Relaxed structures: Au3Ag4

A uniaxial stress strained Au3Ag4 along [010]. Positive strain is tensile. The atoms and the rest of the lattice relaxed, so that the only stress is the imposed one.

Au3Ag4 (Immm), relaxed in r2SCAN (our DFT code):
{"group": "Immm", "cell": {"a": 2.876, "b": 4.152, "c": 20.357}, "sites": [["Ag", "4i", 0, 0, 0.2855], ["Ag", "4i", 0, 0, 0.4285], ["Au", "2a", 0, 0, 0], ["Au", "4i", 0, 0, 0.1434]]}

Au3Ag4 (Immm), relaxed in SOGGA (VASP):
{"group": "Immm", "cell": {"a": 2.835, "b": 4.07, "c": 20.01}, "sites": [["Ag", "4i", 0, 0, 0.2855], ["Ag", "4i", 0, 0, 0.4285], ["Au", "2a", 0, 0, 0], ["Au", "4i", 0, 0, 0.1432]]}

Au3Ag4 (Immm), relaxed in r2SCAN+SOC (our DFT code):
{"group": "Immm", "cell": {"a": 2.864, "b": 4.157, "c": 20.293}, "sites": [["Ag", "4i", 0, 0, 0.2855], ["Ag", "4i", 0, 0, 0.4285], ["Au", "2a", 0, 0, 0], ["Au", "4i", 0, 0, 0.1432]]}

Au3Ag4 (Immm), relaxed in HSE06 (our DFT code):
{"group": "Immm", "cell": {"a": 2.889, "b": 4.176, "c": 20.404}, "sites": [["Ag", "4i", 0, 0, 0.2857], ["Ag", "4i", 0, 0, 0.4285], ["Au", "2a", 0, 0, 0], ["Au", "4i", 0, 0, 0.143]]}

Au3Ag4 (Immm), relaxed in HSEsol (our DFT code):
{"group": "Immm", "cell": {"a": 2.852, "b": 4.111, "c": 20.124}, "sites": [["Ag", "4i", 0, 0, 0.2856], ["Ag", "4i", 0, 0, 0.4285], ["Au", "2a", 0, 0, 0], ["Au", "4i", 0, 0, 0.1431]]}

Au3Ag4 (Immm), +1.2% uniaxial strain along [010], relaxed in r2SCAN (our DFT code):
{"group": "Immm", "cell": {"a": 2.866, "b": 4.202, "c": 20.232}, "sites": [["Ag", "4i", 0, 0, 0.2856], ["Ag", "4i", 0, 0, 0.4285], ["Au", "2a", 0, 0, 0], ["Au", "4i", 0, 0, 0.1434]]}

Au3Ag4 (Immm), +1.2% uniaxial strain along [010], relaxed in PBEsol (our DFT code):
{"group": "Immm", "cell": {"a": 2.838, "b": 4.143, "c": 19.999}, "sites": [["Ag", "4i", 0, 0, 0.2855], ["Ag", "4i", 0, 0, 0.4285], ["Au", "2a", 0, 0, 0], ["Au", "4i", 0, 0, 0.1432]]}

Au3Ag4 (Immm), +1.2% uniaxial strain along [010], relaxed in SOGGA (VASP):
{"group": "Immm", "cell": {"a": 2.825, "b": 4.118, "c": 19.893}, "sites": [["Ag", "4i", 0, 0, 0.2855], ["Ag", "4i", 0, 0, 0.4285], ["Au", "2a", 0, 0, 0], ["Au", "4i", 0, 0, 0.1432]]}

Au3Ag4 (Immm), +1.2% uniaxial strain along [010], relaxed in HSEsol (our DFT code):
{"group": "Immm", "cell": {"a": 2.841, "b": 4.16, "c": 20.004}, "sites": [["Ag", "4i", 0, 0, 0.2856], ["Ag", "4i", 0, 0, 0.4285], ["Au", "2a", 0, 0, 0], ["Au", "4i", 0, 0, 0.1431]]}

Au3Ag4 (Immm), +2.4% uniaxial strain along [010], relaxed in r2SCAN (our DFT code):
{"group": "Immm", "cell": {"a": 2.855, "b": 4.252, "c": 20.119}, "sites": [["Ag", "4i", 0, 0, 0.2856], ["Ag", "4i", 0, 0, 0.4285], ["Au", "2a", 0, 0, 0], ["Au", "4i", 0, 0, 0.1434]]}

Au3Ag4 (Immm), +2.4% uniaxial strain along [010], relaxed in PBEsol (our DFT code):
{"group": "Immm", "cell": {"a": 2.828, "b": 4.192, "c": 19.888}, "sites": [["Ag", "4i", 0, 0, 0.2856], ["Ag", "4i", 0, 0, 0.4285], ["Au", "2a", 0, 0, 0], ["Au", "4i", 0, 0, 0.1432]]}

Au3Ag4 (Immm), +2.4% uniaxial strain along [010], relaxed in SOGGA (VASP):
{"group": "Immm", "cell": {"a": 2.814, "b": 4.167, "c": 19.784}, "sites": [["Ag", "4i", 0, 0, 0.2856], ["Ag", "4i", 0, 0, 0.4285], ["Au", "2a", 0, 0, 0], ["Au", "4i", 0, 0, 0.1432]]}

Au3Ag4 (Immm), +2.4% uniaxial strain along [010], relaxed in HSEsol (our DFT code):
{"group": "Immm", "cell": {"a": 2.83, "b": 4.21, "c": 19.897}, "sites": [["Ag", "4i", 0, 0, 0.2856], ["Ag", "4i", 0, 0, 0.4285], ["Au", "2a", 0, 0, 0], ["Au", "4i", 0, 0, 0.1431]]}

Au3Ag4 (Immm), +3.6% uniaxial strain along [010], relaxed in r2SCAN (our DFT code):
{"group": "Immm", "cell": {"a": 2.845, "b": 4.301, "c": 20.013}, "sites": [["Ag", "4i", 0, 0, 0.2856], ["Ag", "4i", 0, 0, 0.4285], ["Au", "2a", 0, 0, 0], ["Au", "4i", 0, 0, 0.1434]]}

Au3Ag4 (Immm), +3.6% uniaxial strain along [010], relaxed in PBEsol (our DFT code):
{"group": "Immm", "cell": {"a": 2.817, "b": 4.241, "c": 19.788}, "sites": [["Ag", "4i", 0, 0, 0.2856], ["Ag", "4i", 0, 0, 0.4285], ["Au", "2a", 0, 0, 0], ["Au", "4i", 0, 0, 0.1432]]}

Au3Ag4 (Immm), +3.6% uniaxial strain along [010], relaxed in SOGGA (VASP):
{"group": "Immm", "cell": {"a": 2.803, "b": 4.216, "c": 19.684}, "sites": [["Ag", "4i", 0, 0, 0.2856], ["Ag", "4i", 0, 0, 0.4285], ["Au", "2a", 0, 0, 0], ["Au", "4i", 0, 0, 0.1432]]}

Au3Ag4 (Immm), +3.6% uniaxial strain along [010], relaxed in r2SCAN+SOC (our DFT code):
{"group": "Immm", "cell": {"a": 2.834, "b": 4.306, "c": 19.952}, "sites": [["Ag", "4i", 0, 0, 0.2856], ["Ag", "4i", 0, 0, 0.4285], ["Au", "2a", 0, 0, 0], ["Au", "4i", 0, 0, 0.1431]]}

Au3Ag4 (Immm), +3.6% uniaxial strain along [010], relaxed in HSE06 (our DFT code):
{"group": "Immm", "cell": {"a": 2.857, "b": 4.326, "c": 20.077}, "sites": [["Ag", "4i", 0, 0, 0.2857], ["Ag", "4i", 0, 0, 0.4285], ["Au", "2a", 0, 0, 0], ["Au", "4i", 0, 0, 0.143]]}

Au3Ag4 (Immm), +3.6% uniaxial strain along [010], relaxed in HSEsol (our DFT code):
{"group": "Immm", "cell": {"a": 2.82, "b": 4.259, "c": 19.798}, "sites": [["Ag", "4i", 0, 0, 0.2857], ["Ag", "4i", 0, 0, 0.4285], ["Au", "2a", 0, 0, 0], ["Au", "4i", 0, 0, 0.1431]]}

Au3Ag4 (Immm), +3.6% uniaxial strain along [010], other dimensions held, relaxed in r2SCAN (our DFT code):
{"group": "Immm", "cell": {"a": 2.876, "b": 4.301, "c": 20.357}, "sites": [["Ag", "4i", 0, 0, 0.2857], ["Ag", "4i", 0, 0, 0.4285], ["Au", "2a", 0, 0, 0], ["Au", "4i", 0, 0, 0.1434]]}

Au3Ag4 (Immm), +3.6% uniaxial strain along [010], other dimensions held, relaxed in PBEsol (our DFT code):
{"group": "Immm", "cell": {"a": 2.849, "b": 4.241, "c": 20.121}, "sites": [["Ag", "4i", 0, 0, 0.2856], ["Ag", "4i", 0, 0, 0.4285], ["Au", "2a", 0, 0, 0], ["Au", "4i", 0, 0, 0.1432]]}

Au3Ag4 (Immm), +3.6% uniaxial strain along [010], other dimensions held, relaxed in SOGGA (VASP):
{"group": "Immm", "cell": {"a": 2.835, "b": 4.216, "c": 20.012}, "sites": [["Ag", "4i", 0, 0, 0.2856], ["Ag", "4i", 0, 0, 0.4285], ["Au", "2a", 0, 0, 0], ["Au", "4i", 0, 0, 0.1431]]}

Au3Ag4 (Immm), +3.6% uniaxial strain along [010], other dimensions held, relaxed in HSEsol (our DFT code):
{"group": "Immm", "cell": {"a": 2.852, "b": 4.259, "c": 20.125}, "sites": [["Ag", "4i", 0, 0, 0.2857], ["Ag", "4i", 0, 0, 0.4285], ["Au", "2a", 0, 0, 0], ["Au", "4i", 0, 0, 0.143]]}
